Crystal record: Ca2ZrMnO6 (Fm-3m)

This crystal was derived from Sr2ZrMnO6 (Fm-3m) by replacing Sr by Ca.

Our DFT code relaxed the cell in HSE06, with our DFT code's soft PAW datasets, plane waves to 420 eV, Gaussian smearing of 0.02 eV. A copy was also relaxed with r2SCAN (our DFT code) and PBEsol+U (VASP; U = 4 eV on Mn d).

Computing times, on virtual CPUs of a shared AMD EPYC server
Method | k-points | One run
HSE06 (our DFT code) | 6×6×6 | 41 s on 6 CPUs
r2SCAN (our DFT code) | 6×6×6 | 46 s on 1 CPU
PBEsol+U (VASP) | 6×6×6 | not given
SCAN (VASP) | 6×6×6 | not given
MS-B86bl (VASP) | 6×6×6 | not given
DD-PBE0 (VASP) | 4×4×4 | not given
HSE06+BSE (VASP) | 6×6×6 | not given
PBEsol+DMFT (w2dynamics) | 12×12×12 | not given
One run is the wall time to compute the 10-atom cell from scratch, at fixed geometry with those k-points, plus any analysis of its bands, orbitals and charges, which differs between methods. One run of DD-PBE0 (VASP) leaves out the run for its permittivity. The time of a method with +BSE in its name includes its semilocal bands and screening, but not the run whose gap it borrows. DMFT's k-points and times are for primitive cells, which can have fewer atoms, and one run covers its bands and all the iterations of its loop.

A machine-learned potential finds that this structure, once disturbed, distorts and gains at least 69 meV per atom. The formation energy's elemental references include antiferromagnetic fcc Mn. Bulk Ca2ZrMnO6 was computed with parallel spins. At its relaxed geometry under PBEsol, the lower of two antiparallel starts ends about 50 meV per magnetic atom lower, so the moment, gap and stability given are not the ground state's.

{"space_group": "Fm-3m (No. 225)", "abc_angstrom": [7.794, 7.794, 7.794], "angles": [90, 90, 90], "sites": [["O", "24e", 0, 0, 0.2388], ["Mn", "4a", 0, 0, 0], ["Ca", "8c", 0.25, 0.25, 0.25], ["Zr", "4b", 0, 0, 0.5]]}

Zr has 6 O at 2.04 Å; Mn has 6 O at 1.86 Å.

Property | Method and value
Band gap (eV) | HSE06 gives 3.64, r2SCAN gives 2.35, PBEsol+U gives 1.97
Formation energy (eV/atom) | HSE06 gives −2.786, r2SCAN gives −3.029
Spin moment per atom (μB) | HSE06 gives 0.30, r2SCAN gives 0.30, PBEsol+U gives 0.30
Volume per atom (Å³) | HSE06 gives 11.84, r2SCAN gives 11.92, PBEsol+U gives 11.88

Dynamical mean-field theory (PBEsol+DMFT in w2dynamics; U = 6.8 eV and J = 0.76 eV on Mn d; a static U of 8 eV on O p) describes the paramagnet at 600 K. Such results depend on U and J. The paramagnet is an insulator, but the Monte Carlo doesn't settle the size of its gap. It has unscreened d moments of up to 2.9 μB. Excitons were added by the Bethe-Salpeter equation (HSE06+BSE, in VASP), on r2SCAN bands moved rigidly to the gap of HSE06. In tests, such excitons' binding energies lay 10 to 90% above those of published calculations. The ions are held still. In a polar crystal their screening weakens the real binding, at times severalfold if it is well under 1 eV. In a magnet the binding energy is rough, and excitons that flip a spin are left out. The equation's k-mesh and limited bands can put its refractive index 5% off, or 10% near the absorption edge. HSE06's gap is often 1 to 3 eV too narrow in a wide-gap crystal, and about 1 eV in a thin film, which puts the excitons too low by as much, and an index up to 15% too high. In HSE06+BSE, the lowest direct exciton's binding energy is 0.97 eV and the mean refractive index at 589 nm is 2.28. The binding energy counts from the smallest direct gap, and that exciton is dark or weak.

At 0 K, HSE06 finds it unstable in this magnetic order.